Relaxed structures from a DFT study of interstitial Ru in GeSi (F-43m)

They can include metastable forms and reference structures, such as a clean host or a free molecule. Learned potentials proposed many of the starting structures, and made any amorphous part.

A periodic cell (Ge27RuSi27, charge +2), relaxed in r2SCAN:
55
Lattice="-8.3202 0 8.3202 0 8.3202 8.3202 -8.3202 8.3202 0" pbc="T T T"
Ge -2.777 2.765 0.021
Ge -5.569 5.561 0.034
Ge -2.726 0.019 2.733
Ge -5.546 2.767 2.788
Ge -0.022 2.767 2.777
Ge -2.779 5.538 2.783
Ge -8.309 5.551 2.775
Ge -5.555 8.318 2.78
Si -4.167 4.159 4.168
Si -6.927 6.927 4.165
Si -9.712 9.696 4.185
Ge -5.53 0.018 5.527
Ge -2.789 2.768 5.547
Ge -5.546 5.544 5.547
Ge -8.314 8.311 5.542
Ge -5.553 11.065 5.548
Ge -8.318 2.788 5.553
Ge -11.068 5.549 5.555
Ge -0.028 5.565 5.567
Ge -2.779 8.321 5.553
Si -6.93 4.171 6.932
Si -4.163 6.928 6.926
Si -9.702 6.944 6.954
Si -12.472 9.689 6.968
Si -6.948 9.699 6.953
Si -9.706 12.448 6.954
Ge -8.346 0.069 8.347
Ge -5.552 2.789 8.32
Ge -8.322 5.537 8.32
Ge -2.772 5.555 8.311
Ge -11.082 8.319 8.341
Ge -5.537 8.312 8.315
Ge -8.325 11.077 8.33
Si -9.711 4.169 9.711
Si -12.466 6.937 9.718
Si -6.951 6.943 9.696
Si -15.234 9.723 9.723
Si -9.712 9.714 9.711
Si -4.178 9.693 9.715
Si -6.948 12.448 9.71
Si -12.463 12.469 9.711
Si -9.686 15.23 9.69
Ge -5.548 5.56 11.067
Ge -8.335 8.322 11.079
Ge -11.09 11.089 11.088
Si -12.43 15.271 12.441
Si -9.712 6.942 12.466
Si -12.462 9.708 12.462
Si -6.961 9.692 12.471
Si -15.275 12.449 12.456
Si -9.709 12.464 12.461
Ru -13.885 13.866 13.884
Si -9.718 9.72 15.233
Si -12.463 12.448 15.28
Si -15.305 15.282 15.311

A periodic cell (Ge27RuSi27, charge +2, atomic moments summing to 1.5 μB), relaxed in r2SCAN:
55
Lattice="-8.3202 0 8.3202 0 8.3202 8.3202 -8.3202 8.3202 0" pbc="T T T"
Ge -0.047 0.093 0.046
Ge -5.581 5.57 0.03
Ge -2.728 0.097 2.732
Ge -5.547 2.783 2.779
Ge -8.324 5.548 2.777
Ge -2.773 5.549 2.777
Ge -5.554 8.297 2.775
Si -4.159 4.157 4.162
Si -6.934 6.914 4.168
Si -9.677 9.722 4.187
Ge -5.549 0.038 5.549
Ge -2.773 2.784 5.546
Ge -11.077 5.569 5.514
Ge -8.327 8.296 5.547
Ge -8.325 2.782 5.551
Ge -5.549 5.536 5.55
Ge -0.018 5.569 5.586
Ge -2.77 8.294 5.553
Ge -5.548 10.995 5.552
Si -6.939 4.155 6.937
Si -9.723 6.929 6.949
Si -4.164 6.912 6.934
Si -12.468 9.698 6.946
Si -6.956 9.662 6.958
Si -9.698 12.449 6.956
Ge -11.105 2.802 8.316
Ge -5.55 2.782 8.319
Ge -8.324 5.549 8.32
Ge -11.091 8.325 8.33
Ge -5.545 8.295 8.325
Ge -8.322 11.066 8.327
Ge -11.093 13.868 8.324
Si -9.71 4.164 9.707
Si -12.468 6.932 9.704
Si -6.95 6.928 9.717
Si -15.23 9.718 9.734
Si -9.708 9.698 9.711
Si -4.188 9.717 9.684
Si -12.463 12.447 9.717
Si -6.953 12.45 9.704
Si -9.708 15.233 9.71
Ge -8.313 2.808 11.098
Ge -5.51 5.572 11.071
Ge -8.325 8.325 11.091
Ge -11.095 11.065 11.096
Si -12.416 15.297 12.417
Si -9.694 6.927 12.471
Si -12.462 9.66 12.466
Si -6.947 9.7 12.473
Si -15.226 12.44 12.507
Si -9.719 12.45 12.463
Ru -13.866 13.921 13.871
Si -9.736 9.718 15.232
Si -12.51 12.444 15.232
Si -15.316 15.295 15.324

A periodic cell (Ge27RuSi27, charge +4), relaxed in r2SCAN:
55
Lattice="-8.3202 0 8.3202 0 8.3202 8.3202 -8.3202 8.3202 0" pbc="T T T"
Ge -2.778 2.779 0.028
Ge -0.064 0.096 0.057
Ge -5.603 5.574 0.055
Ge -2.729 0.095 2.733
Ge -5.557 2.758 2.804
Ge -0.032 2.788 2.761
Ge -2.798 5.541 2.798
Ge -8.331 5.555 2.79
Ge -5.571 8.311 2.792
Si -4.178 4.131 4.178
Si -6.939 6.911 4.182
Si -9.691 9.71 4.197
Ge -11.07 5.576 5.521
Ge -8.32 2.764 5.566
Ge -2.799 2.763 5.556
Ge -5.558 5.54 5.559
Ge -0.048 5.564 5.595
Ge -8.328 8.31 5.551
Ge -2.792 8.303 5.569
Ge -5.567 11.029 5.551
Si -6.941 4.136 6.941
Si -4.18 6.907 6.941
Si -9.714 6.934 6.969
Si -12.473 9.657 6.968
Si -6.968 9.678 6.974
Si -9.716 12.414 6.979
Ge -5.562 2.766 8.318
Ge -8.325 5.539 8.323
Ge -2.786 5.551 8.332
Ge -5.552 8.305 8.328
Ge -11.091 8.311 8.352
Ge -8.341 11.057 8.35
Si -9.727 4.177 9.716
Si -12.473 6.936 9.729
Si -6.964 6.928 9.714
Si -15.242 9.708 9.742
Si -9.715 9.676 9.725
Si -4.201 9.703 9.697
Si -12.461 12.416 9.724
Si -6.971 12.418 9.724
Si -9.715 15.217 9.717
Ge -5.518 5.573 11.075
Ge -8.342 8.307 11.095
Ge -11.09 11.057 11.1
Si -12.408 15.27 12.415
Si -9.724 6.931 12.475
Si -12.467 9.675 12.473
Si -6.964 9.658 12.482
Si -15.275 12.426 12.487
Si -9.719 12.421 12.469
Ru -13.876 13.84 13.892
Ge -13.874 16.626 13.878
Si -9.748 9.708 15.238
Si -12.49 12.431 15.274
Si -15.347 15.262 15.346

A periodic cell (Ge27RuSi27, charge +4, atomic moments summing to 1.4 μB), relaxed in r2SCAN:
55
Lattice="-8.3202 0 8.3202 0 8.3202 8.3202 -8.3202 8.3202 0" pbc="T T T"
Ge -2.769 2.77 0.037
Ge -0.061 0.068 0.053
Ge -5.575 5.555 0.091
Ge -2.737 0.068 2.726
Ge -0.049 2.761 2.745
Ge -5.559 2.763 2.81
Ge -2.795 5.537 2.807
Ge -8.328 5.551 2.802
Ge -5.573 8.306 2.804
Si -4.177 4.139 4.183
Si -6.937 6.909 4.188
Si -9.707 9.693 4.21
Ge -11.06 5.562 5.541
Ge -5.555 0.008 5.555
Ge -8.322 2.769 5.565
Ge -2.798 2.767 5.557
Ge -5.559 5.532 5.562
Ge -0.053 5.554 5.567
Ge -8.324 8.304 5.553
Ge -2.793 8.307 5.568
Ge -5.569 11.024 5.554
Si -6.94 4.141 6.941
Si -4.178 6.911 6.934
Si -9.718 6.939 6.973
Si -12.467 9.666 6.975
Si -6.973 9.682 6.977
Si -9.712 12.431 6.974
Ge -5.56 2.768 8.315
Ge -8.325 5.536 8.316
Ge -2.786 5.554 8.318
Ge -5.547 8.304 8.319
Ge -11.091 8.314 8.36
Ge -8.338 11.073 8.353
Si -9.725 4.182 9.716
Si -12.468 6.938 9.743
Si -6.969 6.939 9.703
Si -15.229 9.696 9.733
Si -9.721 9.698 9.723
Si -4.209 9.701 9.706
Si -12.464 12.438 9.71
Si -6.969 12.432 9.738
Si -9.712 15.206 9.719
Ge -5.547 5.556 11.039
Ge -8.347 8.316 11.086
Ge -11.1 11.075 11.096
Si -12.434 15.251 12.438
Si -9.719 6.94 12.472
Si -12.467 9.684 12.47
Si -6.971 9.666 12.475
Si -15.264 12.418 12.476
Si -9.72 12.431 12.47
Ru -13.88 13.857 13.882
Si -9.734 9.7 15.235
Si -12.502 12.437 15.279
Si -15.307 15.244 15.336

A periodic cell (Ge27RuSi27, charge +4, atomic moments summing to 2.8 μB), relaxed in r2SCAN:
55
Lattice="-8.3202 0 8.3202 0 8.3202 8.3202 -8.3202 8.3202 0" pbc="T T T"
Ge -0.062 0.106 0.057
Ge -5.58 5.568 0.059
Ge -2.724 0.105 2.714
Ge -5.548 2.79 2.79
Ge -8.318 5.557 2.783
Ge -2.775 5.554 2.784
Ge -5.552 8.31 2.78
Si -4.162 4.155 4.168
Si -6.933 6.91 4.168
Si -9.688 9.717 4.206
Ge -5.548 0.039 5.549
Ge -8.309 2.789 5.549
Ge -11.043 5.564 5.518
Ge -8.322 8.309 5.547
Ge -5.551 11.007 5.548
Ge -2.784 2.787 5.551
Ge -5.546 5.558 5.551
Ge -0.048 5.564 5.578
Ge -2.772 8.311 5.553
Si -6.93 4.156 6.935
Si -4.162 6.914 6.936
Si -9.712 6.926 6.953
Si -12.465 9.698 6.952
Si -6.961 9.662 6.961
Si -9.711 12.446 6.964
Ge -11.086 2.786 8.335
Ge -5.546 2.787 8.311
Ge -8.318 5.553 8.316
Ge -2.777 5.559 8.319
Ge -11.094 8.327 8.326
Ge -5.545 8.312 8.322
Ge -8.33 11.079 8.335
Si -9.713 4.173 9.705
Si -12.464 6.927 9.714
Si -6.953 6.929 9.709
Si -15.21 9.716 9.728
Si -9.711 9.675 9.711
Si -4.204 9.723 9.689
Si -12.454 12.446 9.704
Si -6.962 12.444 9.72
Si -9.706 15.222 9.712
Ge -5.52 5.566 11.045
Ge -8.346 2.778 11.068
Ge -8.321 8.333 11.094
Ge -11.087 11.079 11.089
Si -12.411 15.267 12.428
Si -9.701 6.93 12.468
Si -12.457 9.661 12.461
Si -6.949 9.7 12.469
Si -15.242 12.424 12.496
Si -9.702 12.442 12.458
Ru -13.874 13.9 13.864
Si -9.73 9.724 15.216
Si -12.502 12.442 15.237
Si -15.31 15.269 15.325

A periodic cell (Ge27RuSi27), relaxed in r2SCAN:
55
Lattice="-8.3202 0 8.3202 0 8.3202 8.3202 -8.3202 8.3202 0" pbc="T T T"
Ge -2.723 0.119 2.732
Ge -5.567 8.245 2.736
Ge -5.556 2.805 2.751
Si -6.954 6.886 4.148
Si -4.152 4.165 4.157
Si -9.657 9.754 4.182
Ge -8.364 8.247 5.534
Ge -5.545 0.135 5.55
Ge -5.549 5.529 5.55
Ge -2.733 8.245 5.564
Ge -5.546 10.804 5.552
Ge -11.061 11.125 5.555
Ge -8.273 13.893 5.621
Si -6.943 4.164 6.942
Si -9.756 6.892 6.931
Si -4.144 6.887 6.952
Si -6.966 9.548 6.968
Si -12.461 9.755 6.952
Si -9.659 12.464 6.969
Ge -8.333 5.54 8.332
Ge -11.113 8.306 8.307
Ge -8.311 11.013 8.316
Ge -13.862 11.122 8.348
Ge -5.619 13.894 8.28
Ge -8.372 0.117 8.366
Ge -5.531 8.246 8.364
Ge -11.065 13.847 8.353
Si -9.711 4.14 9.706
Si -12.487 6.891 9.666
Si -9.708 9.659 9.711
Si -4.183 9.746 9.669
Si -6.965 12.463 9.666
Si -9.709 15.287 9.709
Si -6.93 6.891 9.755
Si -15.235 9.747 9.752
Si -12.452 12.461 9.754
Ge -11.083 5.54 11.086
Ge -8.301 8.308 11.115
Ge -11.106 11.012 11.105
Ge -8.354 13.847 11.067
Ge -13.792 13.899 11.139
Ge -16.574 11.181 11.155
Si -12.424 15.418 12.427
Si -9.659 6.891 12.489
Si -12.452 9.547 12.452
Si -6.953 9.757 12.469
Si -9.76 12.465 12.452
Si -15.108 12.424 12.626
Ge -11.146 13.893 13.804
Ge -8.355 11.126 13.862
Ru -13.87 14.093 13.87
Si -12.63 12.425 15.114
Si -9.757 9.749 15.236
Si -15.309 15.417 15.314
Ge -11.165 11.174 16.578

A periodic cell (Ge27RuSi27, atomic moments summing to 1.6 μB), relaxed in r2SCAN:
55
Lattice="-8.3202 0 8.3202 0 8.3202 8.3202 -8.3202 8.3202 0" pbc="T T T"
Ge -0.015 0.023 0.014
Ge -2.768 2.764 0.012
Ge -5.559 5.539 0.038
Ge -2.76 0.019 2.759
Ge -5.547 2.774 2.775
Ge -0.015 2.763 2.765
Ge -2.774 5.545 2.777
Ge -5.549 8.317 2.774
Si -4.161 4.164 4.165
Si -6.936 6.936 4.161
Si -9.706 9.712 4.169
Ge -5.544 0.039 5.548
Ge -11.073 5.543 5.545
Ge -5.549 5.547 5.549
Ge -8.324 8.315 5.548
Ge -2.772 8.315 5.549
Ge -0.025 5.535 5.561
Ge -5.55 11.049 5.55
Ge -11.092 11.094 5.551
Si -6.934 4.163 6.934
Si -9.709 6.94 6.942
Si -4.159 6.934 6.935
Si -12.472 9.715 6.944
Si -6.944 9.699 6.945
Si -9.704 12.471 6.95
Ge -8.32 5.546 8.321
Ge -11.096 8.317 8.323
Ge -5.546 8.315 8.322
Ge -13.867 11.093 8.324
Ge -8.325 11.077 8.329
Ge -11.091 13.866 8.324
Si -9.708 4.168 9.707
Si -12.476 6.939 9.712
Si -6.939 6.941 9.708
Si -15.249 9.714 9.713
Si -9.707 9.699 9.711
Si -4.168 9.712 9.706
Si -12.466 12.471 9.709
Si -6.949 12.471 9.713
Si -9.706 15.256 9.707
Ge -5.538 5.539 11.066
Ge -8.32 8.316 11.098
Ge -11.09 11.077 11.092
Ge -8.326 13.866 11.095
Si -9.705 6.936 12.481
Si -12.473 9.7 12.475
Si -6.943 9.716 12.474
Si -15.273 12.454 12.459
Si -9.714 12.475 12.472
Si -12.458 15.297 12.454
Ge -8.325 11.094 13.868
Ru -13.877 13.839 13.887
Si -9.713 9.715 15.249
Si -12.468 12.456 15.278
Si -15.28 15.296 15.287

A periodic cell (Ge27RuSi27, charge -2), relaxed in r2SCAN:
55
Lattice="-8.3202 0 8.3202 0 8.3202 8.3202 -8.3202 8.3202 0" pbc="T T T"
Ge -2.757 2.749 0.032
Ge -0.069 0.035 0.089
Ge -5.543 5.532 0.089
Si -4.143 4.157 4.158
Si -6.935 6.949 4.156
Si -9.714 9.716 4.158
Ge -5.546 5.541 5.538
Ge -8.317 8.33 5.552
Ge -11.076 11.084 5.564
Si -6.951 4.157 6.917
Si -9.738 6.928 6.896
Si -4.154 6.954 6.913
Si -12.501 9.667 6.888
Si -6.91 9.75 6.892
Si -9.645 12.498 6.89
Ge -5.571 2.713 8.27
Ge -8.356 5.539 8.299
Ge -2.728 5.542 8.252
Ge -11.105 8.308 8.301
Ge -5.545 8.353 8.287
Ge -8.303 11.093 8.309
Si -6.949 6.964 9.634
Si -12.444 12.444 9.564
Si -9.695 4.145 9.741
Si -12.47 6.944 9.725
Si -15.263 9.73 9.741
Si -9.694 9.696 9.676
Si -4.146 9.685 9.736
Si -6.939 12.478 9.732
Si -9.767 15.242 9.755
Ge -5.521 5.51 10.885
Ge -11.097 11.091 11.04
Ge -11.067 5.568 11.117
Ge -13.852 8.337 11.106
Ge -8.304 8.314 11.084
Ge -5.547 11.072 11.1
Ge -8.333 13.858 11.106
Ge -16.599 11.126 11.163
Ge -11.159 16.585 11.184
Si -15.17 12.595 12.407
Si -9.656 6.937 12.51
Si -6.908 9.677 12.496
Si -12.478 9.757 12.476
Si -9.728 12.462 12.467
Si -12.588 15.158 12.458
Ge -11.092 8.335 13.84
Ge -8.328 11.064 13.847
Ge -13.847 11.15 13.86
Ge -11.118 13.814 13.867
Ge -16.575 13.903 13.901
Ge -13.918 16.571 13.906
Ru -14.008 13.831 14.138
Si -9.713 9.711 15.259
Si -12.441 12.474 15.335
Si -15.293 15.37 15.423

A periodic cell (Ge27RuSi27, charge -1, atomic moments summing to 0.8 μB), relaxed in r2SCAN:
55
Lattice="-8.3202 0 8.3202 0 8.3202 8.3202 -8.3202 8.3202 0" pbc="T T T"
Ge -2.746 0.07 2.744
Ge -5.562 8.273 2.745
Si -6.953 6.905 4.148
Si -4.154 4.161 4.159
Si -9.679 9.742 4.167
Ge -5.548 5.538 5.549
Ge -8.355 8.274 5.54
Ge -5.547 10.908 5.55
Ge -5.543 0.084 5.557
Ge -2.742 8.272 5.557
Ge -11.072 11.106 5.56
Ge -8.282 13.869 5.602
Si -6.941 4.163 6.942
Si -9.747 6.902 6.922
Si -12.47 9.734 6.944
Si -4.144 6.905 6.951
Si -6.953 9.604 6.954
Si -9.667 12.47 6.953
Ge -8.331 5.55 8.328
Ge -11.111 8.301 8.311
Ge -8.315 11.033 8.322
Ge -13.859 11.104 8.338
Ge -11.067 13.841 8.341
Ge -5.6 13.868 8.302
Ge -8.357 0.07 8.351
Ge -5.537 8.273 8.353
Si -9.711 4.15 9.707
Si -12.496 6.902 9.678
Si -6.92 6.9 9.744
Si -15.251 9.741 9.735
Si -9.705 9.663 9.712
Si -4.168 9.743 9.681
Si -12.459 12.466 9.735
Si -6.956 12.468 9.686
Si -9.71 15.276 9.709
Ge -11.088 5.548 11.091
Ge -8.301 8.3 11.115
Ge -11.1 11.032 11.1
Ge -5.559 11.104 11.082
Ge -16.601 11.15 11.135
Ge -8.35 13.844 11.077
Ge -13.813 13.865 11.118
Si -12.441 15.388 12.428
Si -9.668 6.899 12.499
Si -12.464 9.602 12.464
Si -6.941 9.734 12.483
Si -9.747 12.471 12.467
Si -15.16 12.451 12.566
Ge -11.132 13.872 13.82
Ge -8.343 11.109 13.861
Ru -13.867 14.074 13.873
Si -9.74 9.744 15.25
Si -12.583 12.457 15.166
Si -15.297 15.389 15.312
Ge -11.143 11.152 16.597

A periodic cell (Ge27RuSi27, charge +1, atomic moments summing to 0.9 μB), relaxed in r2SCAN:
55
Lattice="-8.3202 0 8.3202 0 8.3202 8.3202 -8.3202 8.3202 0" pbc="T T T"
Ge -0.031 0.053 0.03
Ge -2.778 2.778 -0.001
Ge -2.74 0.057 2.746
Ge -5.546 2.791 2.77
Ge -5.556 8.295 2.769
Si -4.158 4.169 4.162
Si -6.938 6.919 4.163
Si -9.693 9.719 4.183
Ge -5.545 0.07 5.546
Ge -2.764 2.792 5.548
Ge -5.547 5.541 5.549
Ge -8.333 8.294 5.544
Ge -8.331 2.793 5.55
Ge -2.765 8.294 5.555
Ge -5.551 11 5.552
Ge -8.318 13.879 5.582
Si -6.937 4.171 6.937
Si -9.73 6.926 6.943
Si -4.159 6.919 6.938
Si -12.463 9.727 6.952
Si -6.956 9.661 6.958
Si -9.69 12.464 6.959
Ge -5.55 2.791 8.327
Ge -8.329 5.546 8.323
Ge -11.097 8.323 8.325
Ge -5.541 8.294 8.331
Ge -8.323 11.062 8.329
Ge -11.091 13.866 8.329
Ge -5.578 13.88 8.327
Si -9.71 4.161 9.708
Si -12.474 6.927 9.698
Si -6.944 6.925 9.723
Si -15.234 9.714 9.717
Si -9.709 9.695 9.712
Si -4.181 9.713 9.7
Si -12.465 12.463 9.726
Si -6.954 12.464 9.697
Si -9.707 15.25 9.708
Ge -8.318 2.781 11.092
Ge -11.089 5.547 11.095
Ge -8.319 8.324 11.096
Ge -11.096 11.061 11.095
Ge -13.835 13.886 11.096
Ge -8.328 13.865 11.093
Si -9.687 6.925 12.477
Si -12.465 9.662 12.467
Si -6.952 9.729 12.468
Si -15.247 12.426 12.489
Si -9.728 12.464 12.463
Si -12.449 15.332 12.45
Ge -11.101 13.88 13.839
Ru -13.87 13.856 13.873
Si -9.719 9.714 15.235
Si -12.493 12.427 15.252
Si -15.28 15.329 15.288

A periodic cell (Ge27RuSi27, charge +1, atomic moments summing to 2.2 μB), relaxed in r2SCAN:
55
Lattice="-8.3202 0 8.3202 0 8.3202 8.3202 -8.3202 8.3202 0" pbc="T T T"
Ge -0.035 0.064 0.033
Ge -5.569 5.55 0.057
Ge -2.745 0.063 2.743
Ge -5.549 2.769 2.785
Ge -8.32 5.548 2.779
Ge -2.778 5.544 2.781
Ge -5.549 8.316 2.78
Si -4.164 4.157 4.167
Si -6.932 6.931 4.166
Si -9.692 9.719 4.176
Ge -5.547 0.017 5.55
Ge -2.78 2.769 5.549
Ge -11.047 5.549 5.532
Ge -5.548 5.545 5.549
Ge -8.319 8.316 5.548
Ge -2.777 8.314 5.549
Ge -5.548 11.043 5.549
Ge -8.318 2.771 5.551
Ge -0.048 5.546 5.57
Si -6.931 4.156 6.933
Si -9.702 6.94 6.945
Si -4.163 6.93 6.933
Si -12.473 9.693 6.946
Si -6.946 9.697 6.947
Si -9.713 12.455 6.954
Ge -11.093 2.787 8.328
Ge -5.549 2.77 8.318
Ge -8.318 5.544 8.317
Ge -2.776 5.546 8.319
Ge -11.091 8.312 8.329
Ge -5.547 8.315 8.319
Ge -8.326 11.075 8.329
Si -9.71 4.172 9.707
Si -12.473 6.94 9.718
Si -6.943 6.938 9.702
Si -15.242 9.719 9.727
Si -9.707 9.696 9.711
Si -4.177 9.72 9.694
Si -12.462 12.455 9.703
Si -6.952 12.456 9.719
Si -9.709 15.235 9.709
Ge -5.527 5.546 11.044
Ge -8.329 2.789 11.089
Ge -8.324 8.311 11.092
Ge -11.088 11.074 11.093
Si -12.419 15.263 12.42
Si -9.712 6.937 12.475
Si -12.471 9.697 12.473
Si -6.945 9.694 12.477
Si -15.256 12.465 12.479
Si -9.702 12.459 12.467
Ru -13.865 13.905 13.873
Si -9.728 9.72 15.242
Si -12.484 12.469 15.259
Si -15.317 15.265 15.32

A periodic cell (Ge27RuSi27, charge +3, atomic moments summing to 0.8 μB), relaxed in r2SCAN:
55
Lattice="-8.3202 0 8.3202 0 8.3202 8.3202 -8.3202 8.3202 0" pbc="T T T"
Ge -2.768 2.78 0.018
Ge -5.567 5.568 0.051
Ge -2.724 0.064 2.728
Ge -5.546 2.768 2.791
Ge -0.018 2.782 2.765
Ge -2.782 5.545 2.787
Ge -8.314 5.557 2.782
Ge -5.556 8.323 2.786
Si -4.167 4.148 4.168
Si -6.927 6.922 4.172
Si -9.695 9.704 4.185
Ge -5.538 0.005 5.537
Ge -2.786 2.771 5.545
Ge -11.062 5.567 5.539
Ge -8.313 8.319 5.544
Ge -5.553 11.062 5.547
Ge -8.314 2.78 5.554
Ge -5.548 5.545 5.55
Ge -0.034 5.566 5.562
Ge -2.783 8.322 5.553
Si -6.934 4.155 6.933
Si -4.166 6.922 6.926
Si -9.703 6.946 6.958
Si -12.466 9.674 6.96
Si -6.952 9.7 6.958
Si -9.705 12.441 6.956
Ge -5.553 2.78 8.311
Ge -8.321 5.545 8.317
Ge -2.776 5.557 8.311
Ge -11.081 8.322 8.345
Ge -5.539 8.318 8.312
Ge -8.326 11.082 8.335
Ge -8.36 0.081 8.357
Si -9.711 4.174 9.712
Si -12.464 6.944 9.726
Si -6.954 6.944 9.694
Si -15.233 9.714 9.726
Si -9.71 9.708 9.711
Si -4.183 9.703 9.698
Si -6.951 12.442 9.717
Si -12.461 12.451 9.705
Si -9.698 15.218 9.701
Ge -5.537 5.568 11.053
Ge -8.337 8.323 11.076
Ge -11.089 11.087 11.086
Si -12.416 15.261 12.416
Si -9.714 6.945 12.464
Si -12.462 9.705 12.464
Si -6.957 9.674 12.469
Si -15.264 12.448 12.461
Si -9.71 12.448 12.462
Ru -13.872 13.876 13.882
Si -9.725 9.713 15.232
Si -12.473 12.449 15.276
Si -15.318 15.258 15.327

A periodic cell (Ge27RuSi27, charge +3, atomic moments summing to 2.2 μB), relaxed in r2SCAN:
55
Lattice="-8.3202 0 8.3202 0 8.3202 8.3202 -8.3202 8.3202 0" pbc="T T T"
Ge -0.053 0.091 0.048
Ge -5.574 5.57 0.045
Ge -2.727 0.092 2.717
Ge -5.547 2.786 2.783
Ge -8.317 5.552 2.78
Ge -2.78 5.553 2.785
Ge -5.556 8.295 2.781
Si -4.159 4.155 4.163
Si -6.928 6.91 4.17
Si -9.686 9.711 4.2
Ge -5.546 0.061 5.548
Ge -2.776 2.786 5.547
Ge -11.056 5.569 5.52
Ge -8.322 8.292 5.543
Ge -8.32 2.787 5.553
Ge -5.548 5.533 5.551
Ge -0.035 5.567 5.574
Ge -2.773 8.294 5.559
Ge -5.552 10.975 5.55
Si -6.935 4.155 6.938
Si -4.167 6.911 6.931
Si -9.719 6.936 6.955
Si -12.461 9.704 6.955
Si -6.965 9.657 6.965
Si -9.701 12.449 6.96
Ge -11.092 2.794 8.332
Ge -5.548 2.787 8.318
Ge -8.316 5.552 8.316
Ge -2.777 5.555 8.319
Ge -11.087 8.33 8.333
Ge -5.542 8.293 8.322
Ge -8.325 11.072 8.331
Si -9.715 4.181 9.705
Si -12.461 6.938 9.705
Si -6.956 6.937 9.719
Si -15.215 9.71 9.729
Si -9.71 9.704 9.712
Si -4.2 9.715 9.687
Si -12.458 12.45 9.717
Si -6.954 12.449 9.707
Si -9.704 15.224 9.709
Ge -8.342 2.788 11.07
Ge -5.523 5.571 11.059
Ge -8.328 8.333 11.091
Ge -11.093 11.072 11.097
Si -12.422 15.297 12.441
Si -9.696 6.937 12.466
Si -12.455 9.658 12.46
Si -6.953 9.707 12.468
Si -15.228 12.415 12.511
Si -9.71 12.45 12.46
Ru -13.874 13.917 13.863
Si -9.733 9.717 15.223
Si -12.514 12.437 15.221
Si -15.297 15.294 15.312

A periodic cell (Ge27RuSi27, charge -2), relaxed in r2SCAN:
55
Lattice="-8.3202 0 8.3202 0 8.3202 8.3202 -8.3202 8.3202 0" pbc="T T T"
Ge -5.503 2.779 2.751
Ge -8.339 11.057 2.808
Ge -5.686 8.25 2.917
Si -4.042 4.108 4.138
Si -6.993 6.701 4.245
Si -9.666 9.614 4.214
Ge -5.572 0.041 5.539
Ge -8.311 2.892 5.548
Ge -5.356 5.493 5.529
Ge -11.054 11.017 5.563
Ge -5.571 11.051 5.58
Ge -8.325 13.86 5.567
Ge -8.425 8.186 5.678
Ru -8.583 5.583 5.801
Si -6.87 4.304 6.915
Si -4.095 6.946 6.937
Si -6.964 9.61 6.916
Si -9.704 12.452 6.948
Si -12.528 9.738 6.967
Si -9.9 7.011 7.138
Ge -8.331 0.036 8.309
Ge -11.075 2.795 8.322
Ge -5.612 2.814 8.32
Ge -5.524 8.291 8.323
Ge -8.322 11.013 8.296
Ge -11.087 13.843 8.342
Ge -8.333 5.585 8.377
Ge -11.24 8.378 8.465
Si -6.899 12.42 9.611
Si -9.673 4.168 9.721
Si -6.933 6.952 9.733
Si -15.253 9.7 9.745
Si -4.123 9.692 9.697
Si -12.5 12.47 9.73
Si -9.686 15.257 9.685
Si -12.583 6.916 9.816
Si -9.733 9.728 9.756
Ge -8.281 13.793 10.947
Ge -11.053 5.55 11.089
Ge -8.297 8.36 11.124
Ge -13.879 13.874 11.118
Ge -11.076 16.608 11.105
Ge -11.1 11.118 11.152
Si -9.706 12.594 12.418
Si -9.688 6.96 12.493
Si -12.512 9.69 12.495
Si -6.934 9.802 12.491
Si -15.259 12.467 12.5
Si -12.496 15.267 12.502
Ge -11.055 8.362 13.888
Ge -11.149 13.889 13.899
Si -9.666 9.787 15.232
Si -12.487 12.476 15.241
Si -15.257 15.28 15.255
Ge -13.857 13.862 16.615

A periodic cell (Ge27RuSi27, charge -2), relaxed in r2SCAN:
55
Lattice="-8.3202 0 8.3202 0 8.3202 8.3202 -8.3202 8.3202 0" pbc="T T T"
Ge -8.436 5.579 2.871
Si -6.918 6.951 4.147
Si -9.695 9.732 4.131
Si -4.158 4.156 4.162
Ge -5.555 5.535 5.546
Ge -11.105 5.674 5.545
Ge -8.254 8.38 5.518
Ge -11.122 11.038 5.549
Ge -8.309 13.883 5.589
Si -6.92 4.138 6.948
Si -4.178 6.949 6.937
Si -9.611 6.996 6.897
Si -12.487 9.576 6.917
Si -6.918 9.783 6.941
Si -9.734 12.466 6.917
Ru -12.804 6.81 7.247
Ge -8.314 5.546 8.309
Ge -2.791 5.532 8.313
Ge -11.002 8.283 8.337
Ge -5.564 8.349 8.322
Ge -13.849 11.017 8.289
Ge -8.389 11.066 8.339
Ge -5.758 13.638 8.608
Si -12.536 6.915 9.65
Si -9.734 4.193 9.697
Si -6.951 6.956 9.708
Si -15.269 9.698 9.703
Si -9.75 9.703 9.741
Si -4.184 9.788 9.674
Si -12.506 12.454 9.681
Si -9.719 15.271 9.68
Si -7.135 12.387 9.881
Ge -2.768 8.383 11.014
Ge -8.315 2.808 11.067
Ge -5.554 5.538 11.065
Ge -11.137 5.579 11.073
Ge -13.851 8.308 11.068
Ge -8.349 8.319 11.119
Ge -11.13 11.099 11.126
Ge -5.587 11.074 11.142
Si -12.466 15.307 12.363
Si -9.725 6.911 12.501
Si -12.527 9.731 12.505
Si -6.968 9.704 12.519
Si -15.261 12.507 12.489
Si -9.801 12.507 12.569
Ge -5.581 8.257 13.771
Ge -11.104 8.335 13.869
Ge -8.357 11.096 13.894
Ge -13.832 11.192 13.919
Si -9.734 9.725 15.29
Si -12.59 12.679 15.347
Si -15.198 15.2 15.317
Ge -11.155 11.191 16.584
Ge -16.625 16.611 16.611
